Triclinic Au4As4SeS3 from first principles

This crystal was derived from AuAsS (Pca21) by replacing 25% of the S by Se in an ordered pattern.

Method
VASP relaxed the cell in HSE06+D3, with PBE PAW potentials (S, As, Se, Au), a 450 eV cutoff, Gaussian smearing of 0.1 eV, 25% exact exchange screened at 0.2 1/Å, and energies, forces and stresses corrected to twice the k-points along each axis by r2SCAN's change. A copy was also relaxed with r2SCAN+D3(BJ) (VASP) and rev-vdW-DF2 (Quantum ESPRESSO).

Computing times, on virtual CPUs of a shared Intel Xeon server
Method | k-points | One run
HSE06+D3 (VASP) | 2×2×2 | not given
rev-vdW-DF2 (Quantum ESPRESSO) | 4×5×5 | 3.9 min on 8 CPUs
r2SCAN+D3(BJ) (VASP) | 4×5×5 | not given
One run is the wall time to compute the 12-atom cell from scratch, at fixed geometry with those k-points, plus any analysis of its bands, orbitals and charges, which differs between methods. Semilocal runs correct the energies, forces and stresses of HSE06+D3 (VASP) for a coarse k-mesh, and a single run's time leaves them out.

The formation energy's elemental references include the S8 molecule. HSE06+D3 (VASP): In tests on layered crystals, this functional mostly had a layer's own lattice within 1%, but put the layers 2 to 3% too far apart. The HSE06+D3 k-mesh is coarse, which can put its gap about 0.1 eV off.

Structure
The crystal is triclinic (P1). Its primitive cell in extended XYZ format, in Å:
12
Lattice="8.0974 -0.0442 0.0467 -0.0355 5.8356 0.0106 0.0372 0.0102 5.6643" pbc="T T T"
Se 0.815 2.117 5.049
S 7.389 3.707 2.258
S 3.414 2.061 2.302
S 4.729 3.72 5.129
As 0.732 5.059 3.354
As 7.245 0.76 0.583
As 3.256 4.996 0.637
As 4.856 0.77 3.455
Au 8.097 4.378 5.69
Au 8.039 1.432 2.825
Au 4.04 4.337 2.897
Au 4.08 1.428 0.063

Properties
Property | HSE06+D3 | r2SCAN+D3(BJ) | rev-vdW-DF2
Band gap (eV) | 0.93 | 0.54 | 0.22
Formation energy (eV/atom) | n/a | −0.130 | −0.093
Volume per atom (Å³) | 22.30 | 22.19 | 22.46

In HSE06+D3 the gap is indirect.